Relaxed structures: Pt3TeS5

One point defect at a time was put into a sheet of Pt3TeS5: S vacancy (site 3 of 5); S vacancy (site 5 of 5); Pt vacancy (next to 5 S and 1 Te). The perfect cell has 27 atoms. Its lattice was held, and the atoms relaxed.

A sheet of Pt3TeS5, relaxed in HSE06:
27
Lattice="-10.7633 0 0 5.3817 -9.3294 0 0 0 15.9174" pbc="T T F"
S -5.382 -7.254 6.535
S -1.794 -7.254 6.535
S 1.794 -7.254 6.535
S -7.176 -4.144 6.541
S -3.588 -4.144 6.541
S 0 -4.144 6.541
S -8.969 -1.048 6.736
S -5.382 -1.048 6.736
S -1.794 -1.048 6.736
Pt -3.588 -6.221 7.738
Pt 0 -6.221 7.738
Pt 3.588 -6.221 7.738
Pt -5.382 -3.171 7.845
Pt -1.794 -3.171 7.845
Pt 1.794 -3.171 7.845
Pt -5.382 -9.271 7.872
Pt -1.794 -9.271 7.872
Pt 1.794 -9.271 7.872
S -3.588 -8.206 9.009
S 0 -8.206 9.009
S 3.588 -8.206 9.009
S -5.382 -5.249 8.952
S -1.794 -5.249 8.952
S 1.794 -5.249 8.952
Te -7.176 -2.084 9.4
Te -3.588 -2.084 9.4
Te 0 -2.084 9.4

A sheet of Pt3TeS5, relaxed in PBEsol:
27
Lattice="-10.7799 0 0 5.3899 -9.3495 0 0 0 15.9174" pbc="T T F"
S -5.39 -7.273 6.54
S -1.797 -7.273 6.54
S 1.797 -7.273 6.54
S -7.187 -4.149 6.548
S -3.593 -4.149 6.548
S 0 -4.149 6.548
S -8.983 -1.053 6.746
S -5.39 -1.053 6.746
S -1.797 -1.053 6.746
Pt -3.593 -6.235 7.735
Pt 0 -6.235 7.735
Pt 3.593 -6.235 7.735
Pt -5.39 -3.177 7.845
Pt -1.797 -3.177 7.845
Pt 1.797 -3.177 7.845
Pt -5.39 -9.292 7.871
Pt -1.797 -9.292 7.871
Pt 1.797 -9.292 7.871
S -5.39 -5.26 8.942
S -1.797 -5.26 8.942
S 1.797 -5.26 8.942
S -3.593 -8.223 8.997
S 0 -8.223 8.997
S 3.593 -8.223 8.997
Te -7.187 -2.086 9.404
Te -3.593 -2.086 9.404
Te 0 -2.086 9.404

A sheet of Pt3TeS5, relaxed in r2SCAN:
27
Lattice="-10.8059 0 0 5.4029 -9.3613 0 0 0 15.9174" pbc="T T F"
S -5.403 -7.28 6.518
S -1.801 -7.28 6.518
S 1.801 -7.28 6.518
S -7.204 -4.155 6.526
S -3.602 -4.155 6.526
S 0 -4.155 6.526
S -9.005 -1.053 6.723
S -5.403 -1.053 6.723
S -1.801 -1.053 6.723
Pt -3.602 -6.243 7.736
Pt 0 -6.243 7.736
Pt 3.602 -6.243 7.736
Pt -5.403 -3.18 7.849
Pt -1.801 -3.18 7.849
Pt 1.801 -3.18 7.849
Pt -5.403 -9.304 7.873
Pt -1.801 -9.304 7.873
Pt 1.801 -9.304 7.873
S -3.602 -8.232 9.02
S 0 -8.232 9.02
S 3.602 -8.232 9.02
S -5.403 -5.268 8.964
S -1.801 -5.268 8.964
S 1.801 -5.268 8.964
Te -7.204 -2.092 9.419
Te -3.602 -2.092 9.419
Te 0 -2.092 9.419

A neutral S vacancy (site 3 of 5) in a sheet of Pt3TeS5, 27-atom cell, relaxed in HSE06:
26
Lattice="-10.7633 0 0 5.3817 -9.3294 0 0 0 15.9174" pbc="T T F"
S -5.382 -7.202 6.536
S -7.163 -4.161 6.515
S -3.6 -4.161 6.515
S 0 -4.157 6.527
S -1.798 -7.264 6.583
S 1.798 -7.264 6.583
S -8.96 -1.028 6.739
S -1.804 -1.028 6.739
S -5.382 -1.065 6.792
Pt -7.152 -6.177 7.699
Pt -3.611 -6.177 7.699
Pt 0 -6.224 7.757
Pt -5.382 -3.281 7.804
Pt -1.796 -3.167 7.816
Pt 1.796 -3.167 7.816
Pt -1.793 -9.278 7.912
Pt 1.793 -9.278 7.912
Pt -5.382 -9.244 7.861
S -1.816 -5.23 8.94
S 1.816 -5.23 8.94
S -3.612 -8.161 9.01
S 3.612 -8.161 9.01
S 0 -8.205 9.057
Te -7.151 -2.155 9.386
Te -3.612 -2.155 9.386
Te 0 -2.075 9.366

A neutral S vacancy (site 3 of 5) in a sheet of Pt3TeS5, 27-atom cell, relaxed in PBEsol:
26
Lattice="-10.7799 0 0 5.3899 -9.3495 0 0 0 15.9174" pbc="T T F"
S -5.39 -7.218 6.54
S -7.174 -4.165 6.521
S -3.606 -4.165 6.521
S 0 -4.16 6.537
S -1.795 -7.287 6.591
S 1.795 -7.287 6.591
S -8.975 -1.032 6.749
S -1.805 -1.032 6.749
S -5.39 -1.074 6.808
Pt -7.159 -6.189 7.693
Pt -3.621 -6.189 7.693
Pt 0 -6.24 7.755
Pt -5.39 -3.295 7.802
Pt -1.8 -3.172 7.815
Pt 1.8 -3.172 7.815
Pt -5.39 -9.264 7.859
Pt -1.794 -9.299 7.911
Pt 1.794 -9.299 7.911
S -1.824 -5.242 8.928
S 1.824 -5.242 8.928
S -3.618 -8.172 8.993
S 0 -8.222 9.047
S 3.618 -8.172 8.993
Te -7.157 -2.161 9.388
Te -3.623 -2.161 9.388
Te 0 -2.077 9.371

A neutral S vacancy (site 3 of 5) in a sheet of Pt3TeS5, 27-atom cell, relaxed in r2SCAN:
26
Lattice="-10.8059 0 0 5.4029 -9.3613 0 0 0 15.9174" pbc="T T F"
S -5.403 -7.222 6.527
S -7.187 -4.173 6.509
S -3.619 -4.173 6.509
S 0 -4.165 6.513
S -1.798 -7.295 6.561
S 1.798 -7.295 6.561
S -8.997 -1.034 6.726
S -1.809 -1.034 6.726
S -5.403 -1.064 6.774
Pt -7.182 -6.201 7.696
Pt -3.624 -6.201 7.696
Pt 0 -6.248 7.752
Pt -5.403 -3.285 7.809
Pt -1.803 -3.175 7.824
Pt 1.803 -3.175 7.824
Pt -5.403 -9.278 7.864
Pt -1.798 -9.311 7.909
Pt 1.798 -9.311 7.909
S -3.625 -8.186 9.019
S 3.625 -8.186 9.019
S -1.822 -5.251 8.952
S 1.822 -5.251 8.952
S 0 -8.232 9.065
Te -7.179 -2.162 9.406
Te -3.627 -2.162 9.406
Te 0 -2.083 9.389

A neutral S vacancy (site 5 of 5) in a sheet of Pt3TeS5, 27-atom cell, relaxed in HSE06:
26
Lattice="-10.7633 0 0 5.3817 -9.3294 0 0 0 15.9174" pbc="T T F"
S -5.382 -7.254 6.512
S -1.78 -7.268 6.541
S 1.78 -7.268 6.541
S 0 -4.141 6.547
S -7.164 -4.124 6.551
S -3.599 -4.124 6.551
S -8.943 -1.05 6.739
S -1.821 -1.05 6.739
Pt -3.588 -6.225 7.731
Pt 0 -6.222 7.745
Pt 3.588 -6.225 7.731
Pt -5.382 -9.272 7.858
Pt -1.768 -9.269 7.899
Pt 1.768 -9.269 7.899
Pt -5.382 -3.17 7.879
Pt -1.8 -3.167 7.852
Pt 1.8 -3.167 7.852
S -5.382 -5.261 8.943
S -3.603 -8.208 8.994
S 0 -8.225 8.999
S 3.603 -8.208 8.994
S -1.798 -5.25 8.954
S 1.798 -5.25 8.954
Te -7.156 -2.069 9.395
Te -3.607 -2.069 9.395
Te 0 -2.08 9.394

A neutral S vacancy (site 5 of 5) in a sheet of Pt3TeS5, 27-atom cell, relaxed in PBEsol:
26
Lattice="-10.7799 0 0 5.3899 -9.3495 0 0 0 15.9174" pbc="T T F"
S -5.39 -7.274 6.516
S -1.782 -7.289 6.547
S 1.782 -7.289 6.547
S -7.173 -4.128 6.562
S -3.607 -4.128 6.562
S 0 -4.145 6.556
S -8.954 -1.054 6.751
S -1.826 -1.054 6.751
Pt -3.595 -6.24 7.73
Pt 0 -6.235 7.742
Pt 3.595 -6.24 7.73
Pt -5.39 -9.291 7.859
Pt -1.77 -9.29 7.897
Pt 1.77 -9.29 7.897
Pt -5.39 -3.179 7.878
Pt -1.802 -3.174 7.853
Pt 1.802 -3.174 7.853
S -5.39 -5.281 8.934
S -1.8 -5.261 8.944
S 1.8 -5.261 8.944
S -3.612 -8.223 8.981
S 0 -8.246 8.984
S 3.612 -8.223 8.981
Te -7.162 -2.068 9.395
Te -3.618 -2.068 9.395
Te 0 -2.084 9.399

A neutral S vacancy (site 5 of 5) in a sheet of Pt3TeS5, 27-atom cell, relaxed in r2SCAN:
26
Lattice="-10.8059 0 0 5.4029 -9.3613 0 0 0 15.9174" pbc="T T F"
S -5.403 -7.28 6.496
S -1.789 -7.294 6.524
S 1.789 -7.294 6.524
S 0 -4.153 6.531
S -7.192 -4.137 6.537
S -3.614 -4.137 6.537
S -8.981 -1.054 6.726
S -1.825 -1.054 6.726
Pt -3.603 -6.247 7.731
Pt 0 -6.244 7.74
Pt 3.603 -6.247 7.731
Pt -5.403 -9.304 7.863
Pt -1.78 -9.3 7.899
Pt 1.78 -9.3 7.899
Pt -5.403 -3.185 7.883
Pt -1.806 -3.176 7.855
Pt 1.806 -3.176 7.855
S 0 -8.258 9
S -3.623 -8.23 9.009
S 3.623 -8.23 9.009
S -5.403 -5.286 8.959
S -1.804 -5.269 8.966
S 1.804 -5.269 8.966
Te -7.181 -2.074 9.405
Te -3.625 -2.074 9.405
Te 0 -2.091 9.414

A neutral Pt vacancy (next to 5 S and 1 Te) in a sheet of Pt3TeS5, 27-atom cell, relaxed in HSE06:
26
Lattice="-10.7633 0 0 5.3817 -9.3294 0 0 0 15.9174" pbc="T T F"
S 0 -4.284 6.455
S -1.819 -7.326 6.578
S 1.819 -7.326 6.578
S -7.125 -4.227 6.64
S -3.639 -4.227 6.64
S -8.96 -1.134 6.674
S -1.803 -1.134 6.674
S -5.382 -7.382 6.771
S -5.382 -1.172 6.783
Pt 0 -6.313 7.741
Pt -1.672 -3.261 7.746
Pt 1.672 -3.261 7.746
Pt -3.567 -6.286 7.861
Pt 3.567 -6.286 7.861
Pt -7.17 -0.028 7.904
Pt -3.593 -0.028 7.904
Pt -5.382 -3.249 7.97
Te 0 -0.243 8.187
S -1.722 -5.25 8.949
S 1.722 -5.25 8.949
S 0 -8.313 9.027
S -5.382 -5.318 9.102
S -3.359 -8.172 9.222
S 3.359 -8.172 9.222
Te -7.319 -2.184 9.415
Te -3.445 -2.184 9.415

A neutral Pt vacancy (next to 5 S and 1 Te) in a sheet of Pt3TeS5, 27-atom cell, relaxed in PBEsol:
26
Lattice="-10.7799 0 0 5.3899 -9.3495 0 0 0 15.9174" pbc="T T F"
S 0 -4.288 6.455
S -1.822 -7.347 6.584
S 1.822 -7.347 6.584
S -7.134 -4.234 6.652
S -3.646 -4.234 6.652
S -8.964 -1.144 6.68
S -1.816 -1.144 6.68
S -5.39 -7.375 6.768
S -5.39 -1.175 6.792
Pt 0 -6.327 7.737
Pt -1.678 -3.262 7.738
Pt 1.678 -3.262 7.738
Pt -3.578 -6.299 7.859
Pt 3.578 -6.299 7.859
Pt -7.184 -0.03 7.902
Pt -3.596 -0.03 7.902
Pt -5.39 -3.255 7.972
Te 0 -0.272 8.227
S -1.72 -5.255 8.939
S 1.72 -5.255 8.939
S 0 -8.327 9.02
S -5.39 -5.329 9.093
S -3.365 -8.189 9.211
S 3.365 -8.189 9.211
Te -7.334 -2.192 9.41
Te -3.446 -2.192 9.41

A neutral Pt vacancy (next to 5 S and 1 Te) in a sheet of Pt3TeS5, 27-atom cell, relaxed in r2SCAN:
26
Lattice="-10.8059 0 0 5.4029 -9.3613 0 0 0 15.9174" pbc="T T F"
S 0 -4.287 6.447
S -1.824 -7.353 6.562
S 1.824 -7.353 6.562
S -7.143 -4.245 6.622
S -3.662 -4.245 6.622
S -5.403 -7.389 6.744
S -8.987 -1.145 6.666
S -1.819 -1.145 6.666
S -5.403 -1.174 6.774
Pt 0 -6.333 7.74
Pt -1.689 -3.271 7.748
Pt 1.689 -3.271 7.748
Pt -3.586 -6.307 7.857
Pt 3.586 -6.307 7.857
Pt -7.198 -0.029 7.909
Pt -3.608 -0.029 7.909
Pt -5.403 -3.259 7.973
Te 0 -0.263 8.206
S 0 -8.336 9.043
S -1.727 -5.265 8.962
S 1.727 -5.265 8.962
S -5.403 -5.336 9.113
S -3.38 -8.199 9.227
S 3.38 -8.199 9.227
Te -7.346 -2.194 9.434
Te -3.46 -2.194 9.434
